Relaxed structures: Ti3O5

Shear strain was applied to Ti3O5 between [010] and [100]. The strain is the decrease of the right angle between them, in hundredths of a radian. Only the atoms relaxed in the strained cells.

Ti3O5 (C2/c), +1.5% shear strain between [010] and [100], relaxed in r2SCAN (VASP):
{"group": "P-1", "cell": {"a": 5.041, "b": 5.612, "c": 7.211, "alpha": 109.75, "beta": 90.32, "gamma": 115.82}, "sites": [["O", "2i", 0.0242, 0.3806, 0.1538], ["O", "2i", 0.1877, 0.0024, 0.2504], ["O", "2i", 0.2637, 0.8367, 0.5587], ["O", "2i", 0.3516, 0.3773, 0.6529], ["O", "2i", 0.4231, 0.1627, 0.941], ["Ti", "1a", 0, 0, 0], ["Ti", "1b", 0, 0, 0.5], ["Ti", "2i", 0.357, 0.7443, 0.2813], ["Ti", "2i", 0.3863, 0.7451, 0.7824]]}

Ti3O5 (C2/c), +1.5% shear strain between [010] and [100], relaxed in PBEsol (VASP):
{"group": "P-1", "cell": {"a": 5.004, "b": 5.588, "c": 7.177, "alpha": 109.7, "beta": 90.32, "gamma": 115.74}, "sites": [["O", "2i", 0.0259, 0.3818, 0.1536], ["O", "2i", 0.1872, 0.0026, 0.2506], ["O", "2i", 0.2626, 0.8363, 0.5589], ["O", "2i", 0.3505, 0.378, 0.6525], ["O", "2i", 0.4223, 0.1633, 0.9406], ["Ti", "1a", 0, 0, 0], ["Ti", "1b", 0, 0, 0.5], ["Ti", "2i", 0.3595, 0.7451, 0.2821], ["Ti", "2i", 0.385, 0.7461, 0.7836]]}

Ti3O5 (C2/c), +3% shear strain between [010] and [100], relaxed in r2SCAN (VASP):
{"group": "P-1", "cell": {"a": 5.041, "b": 5.579, "c": 7.211, "alpha": 109.72, "beta": 90.65, "gamma": 115.13}, "sites": [["O", "2i", 0.0238, 0.3827, 0.1542], ["O", "2i", 0.189, 0.0051, 0.2507], ["O", "2i", 0.2652, 0.8361, 0.5583], ["O", "2i", 0.3491, 0.3757, 0.6527], ["O", "2i", 0.4211, 0.1626, 0.9412], ["Ti", "1a", 0, 0, 0], ["Ti", "1b", 0, 0, 0.5], ["Ti", "2i", 0.3568, 0.7441, 0.2806], ["Ti", "2i", 0.3846, 0.7452, 0.7829]]}

Ti3O5 (C2/c), +3% shear strain between [010] and [100], relaxed in PBEsol (VASP):
{"group": "P-1", "cell": {"a": 5.005, "b": 5.554, "c": 7.177, "alpha": 109.67, "beta": 90.65, "gamma": 115.05}, "sites": [["O", "2i", 0.0254, 0.384, 0.1543], ["O", "2i", 0.1884, 0.0052, 0.2512], ["O", "2i", 0.2643, 0.8358, 0.5583], ["O", "2i", 0.3477, 0.3762, 0.6522], ["O", "2i", 0.4203, 0.1634, 0.9406], ["Ti", "1a", 0, 0, 0], ["Ti", "1b", 0, 0, 0.5], ["Ti", "2i", 0.3595, 0.7448, 0.2813], ["Ti", "2i", 0.3835, 0.7466, 0.7843]]}

Ti3O5 (C2/c), +4.5% shear strain between [010] and [100], relaxed in r2SCAN (VASP):
{"group": "P-1", "cell": {"a": 5.042, "b": 5.545, "c": 7.212, "alpha": 109.69, "beta": 90.97, "gamma": 114.43}, "sites": [["O", "2i", 0.0241, 0.3856, 0.1551], ["O", "2i", 0.1903, 0.0078, 0.2509], ["O", "2i", 0.2667, 0.8354, 0.5578], ["O", "2i", 0.3463, 0.3739, 0.6526], ["O", "2i", 0.4193, 0.163, 0.942], ["Ti", "1a", 0, 0, 0], ["Ti", "1b", 0, 0, 0.5], ["Ti", "2i", 0.3575, 0.7443, 0.2797], ["Ti", "2i", 0.3807, 0.745, 0.7835]]}

Ti3O5 (C2/c), +4.5% shear strain between [010] and [100], relaxed in PBEsol (VASP):
{"group": "P-1", "cell": {"a": 5.005, "b": 5.521, "c": 7.177, "alpha": 109.65, "beta": 90.97, "gamma": 114.35}, "sites": [["O", "2i", 0.0253, 0.3868, 0.1554], ["O", "2i", 0.1896, 0.0076, 0.2516], ["O", "2i", 0.266, 0.8354, 0.5577], ["O", "2i", 0.3448, 0.3746, 0.652], ["O", "2i", 0.4185, 0.164, 0.9409], ["Ti", "1a", 0, 0, 0], ["Ti", "1b", 0, 0, 0.5], ["Ti", "2i", 0.3601, 0.7445, 0.2803], ["Ti", "2i", 0.3808, 0.7469, 0.7852]]}
